Relaxed structures: GaAl3BP5

Biaxial strain was applied to GaAl3BP5 in the (10-10) plane. Positive strain is tensile. Indices refer to the conventional cell of the ordered crystal (R3m). The atoms and the rest of the lattice relaxed, so that the only stress is the imposed one.

GaAl3BP5 (R3m), -1% biaxial strain in the (10-10) plane, relaxed in r2SCAN (VASP):
{"group": "Cm", "cell": {"a": 6.532, "b": 3.708, "c": 15.437, "beta": 98.33}, "sites": [["Al", "2a", 0.0001, 0, 0.0034], ["Al", "2a", 0.196, 0, 0.5887], ["Al", "2a", 0.402, 0, 0.2114], ["B", "2a", 0.3035, 0.5, 0.4048], ["Ga", "2a", 0.0981, 0.5, 0.7962], ["P", "2a", 0.0521, 0, 0.1566], ["P", "2a", 0.1502, 0.5, 0.9489], ["P", "2a", 0.2482, 0, 0.7417], ["P", "2a", 0.3457, 0.5, 0.5332], ["P", "2a", 0.4541, 0, 0.3651]]}

GaAl3BP5 (R3m), -1% biaxial strain in the (10-10) plane, relaxed in PBEsol (VASP):
{"group": "Cm", "cell": {"a": 6.514, "b": 3.696, "c": 15.448, "beta": 98.31}, "sites": [["Al", "2a", 0.0001, 0, 0.0035], ["Al", "2a", 0.1957, 0, 0.5887], ["Al", "2a", 0.4025, 0, 0.2122], ["B", "2a", 0.3031, 0.5, 0.4043], ["Ga", "2a", 0.0981, 0.5, 0.7962], ["P", "2a", 0.0524, 0, 0.1566], ["P", "2a", 0.1501, 0.5, 0.9482], ["P", "2a", 0.2482, 0, 0.7417], ["P", "2a", 0.3453, 0.5, 0.5324], ["P", "2a", 0.4546, 0, 0.3661]]}

GaAl3BP5 (R3m), -0.5% biaxial strain in the (10-10) plane, relaxed in r2SCAN (VASP):
{"group": "Cm", "cell": {"a": 6.509, "b": 3.727, "c": 15.509, "beta": 98.15}, "sites": [["Al", "2a", 0.0006, 0, 0.0035], ["Al", "2a", 0.1961, 0, 0.5887], ["Al", "2a", 0.403, 0, 0.2115], ["B", "2a", 0.3026, 0.5, 0.405], ["Ga", "2a", 0.0984, 0.5, 0.7963], ["P", "2a", 0.0521, 0, 0.1565], ["P", "2a", 0.1498, 0.5, 0.9487], ["P", "2a", 0.2476, 0, 0.7416], ["P", "2a", 0.3451, 0.5, 0.5331], ["P", "2a", 0.4546, 0, 0.3651]]}

GaAl3BP5 (R3m), -0.5% biaxial strain in the (10-10) plane, relaxed in PBEsol (VASP):
{"group": "Cm", "cell": {"a": 6.49, "b": 3.715, "c": 15.519, "beta": 98.13}, "sites": [["Al", "2a", 0.0007, 0, 0.0036], ["Al", "2a", 0.196, 0, 0.5888], ["Al", "2a", 0.4033, 0, 0.2124], ["B", "2a", 0.3023, 0.5, 0.4045], ["Ga", "2a", 0.0984, 0.5, 0.7962], ["P", "2a", 0.0522, 0, 0.1565], ["P", "2a", 0.1497, 0.5, 0.9481], ["P", "2a", 0.2477, 0, 0.7415], ["P", "2a", 0.3447, 0.5, 0.5323], ["P", "2a", 0.455, 0, 0.366]]}

GaAl3BP5 (R3m), +0.5% biaxial strain in the (10-10) plane, relaxed in r2SCAN (VASP):
{"group": "Cm", "cell": {"a": 6.467, "b": 3.764, "c": 15.651, "beta": 97.81}, "sites": [["Al", "2a", 0.0017, 0, 0.0036], ["Al", "2a", 0.1963, 0, 0.5888], ["Al", "2a", 0.4048, 0, 0.2118], ["B", "2a", 0.3009, 0.5, 0.4055], ["Ga", "2a", 0.0992, 0.5, 0.7963], ["P", "2a", 0.0521, 0, 0.1563], ["P", "2a", 0.1492, 0.5, 0.9484], ["P", "2a", 0.2467, 0, 0.7412], ["P", "2a", 0.3436, 0.5, 0.5329], ["P", "2a", 0.4554, 0, 0.3652]]}

GaAl3BP5 (R3m), +0.5% biaxial strain in the (10-10) plane, relaxed in PBEsol (VASP):
{"group": "Cm", "cell": {"a": 6.445, "b": 3.752, "c": 15.661, "beta": 97.77}, "sites": [["Al", "2a", 0.0018, 0, 0.0038], ["Al", "2a", 0.1965, 0, 0.5888], ["Al", "2a", 0.405, 0, 0.2126], ["B", "2a", 0.3009, 0.5, 0.405], ["Ga", "2a", 0.0991, 0.5, 0.7964], ["P", "2a", 0.0521, 0, 0.1563], ["P", "2a", 0.1489, 0.5, 0.9478], ["P", "2a", 0.2466, 0, 0.7412], ["P", "2a", 0.3434, 0.5, 0.532], ["P", "2a", 0.4557, 0, 0.366]]}

GaAl3BP5 (R3m), +1% biaxial strain in the (10-10) plane, relaxed in r2SCAN (VASP):
{"group": "Cm", "cell": {"a": 6.446, "b": 3.783, "c": 15.723, "beta": 97.65}, "sites": [["Al", "2a", 0.0023, 0, 0.0036], ["Al", "2a", 0.1964, 0, 0.5888], ["Al", "2a", 0.4056, 0, 0.212], ["B", "2a", 0.3001, 0.5, 0.4057], ["Ga", "2a", 0.0996, 0.5, 0.7964], ["P", "2a", 0.0522, 0, 0.1562], ["P", "2a", 0.1489, 0.5, 0.9483], ["P", "2a", 0.2463, 0, 0.7411], ["P", "2a", 0.3428, 0.5, 0.5328], ["P", "2a", 0.4558, 0, 0.3652]]}

GaAl3BP5 (R3m), +1% biaxial strain in the (10-10) plane, relaxed in PBEsol (VASP):
{"group": "Cm", "cell": {"a": 6.424, "b": 3.771, "c": 15.732, "beta": 97.59}, "sites": [["Al", "2a", 0.0023, 0, 0.0039], ["Al", "2a", 0.1966, 0, 0.5889], ["Al", "2a", 0.4058, 0, 0.2128], ["B", "2a", 0.3004, 0.5, 0.4052], ["Ga", "2a", 0.0994, 0.5, 0.7965], ["P", "2a", 0.052, 0, 0.1562], ["P", "2a", 0.1486, 0.5, 0.9477], ["P", "2a", 0.2461, 0, 0.7411], ["P", "2a", 0.3427, 0.5, 0.5319], ["P", "2a", 0.4561, 0, 0.366]]}

GaAl3BP5 (R3m), +1% biaxial strain in the (10-10) plane, other dimensions held, relaxed in r2SCAN (VASP):
{"group": "Cm", "cell": {"a": 6.488, "b": 3.783, "c": 15.733, "beta": 97.9}, "sites": [["Al", "2a", 0.095, 0.5, 0.7882], ["Al", "2a", 0.3034, 0.5, 0.4113], ["Al", "2a", 0.498, 0.5, 0.9965], ["B", "2a", 0.1994, 0, 0.5943], ["Ga", "2a", 0.4009, 0, 0.2037], ["P", "2a", 0.0445, 0.5, 0.6349], ["P", "2a", 0.1564, 0, 0.4671], ["P", "2a", 0.2536, 0.5, 0.2588], ["P", "2a", 0.3509, 0, 0.0516], ["P", "2a", 0.4479, 0.5, 0.8437]]}

GaAl3BP5 (R3m), +1% biaxial strain in the (10-10) plane, other dimensions held, relaxed in PBEsol (VASP):
{"group": "Cm", "cell": {"a": 6.467, "b": 3.771, "c": 15.743, "beta": 97.87}, "sites": [["Al", "2a", 0.0949, 0.5, 0.7874], ["Al", "2a", 0.3032, 0.5, 0.4113], ["Al", "2a", 0.498, 0.5, 0.9963], ["B", "2a", 0.1993, 0, 0.5947], ["Ga", "2a", 0.4008, 0, 0.2036], ["P", "2a", 0.0443, 0.5, 0.634], ["P", "2a", 0.1565, 0, 0.468], ["P", "2a", 0.2536, 0.5, 0.2588], ["P", "2a", 0.3511, 0, 0.0522], ["P", "2a", 0.4482, 0.5, 0.8437]]}
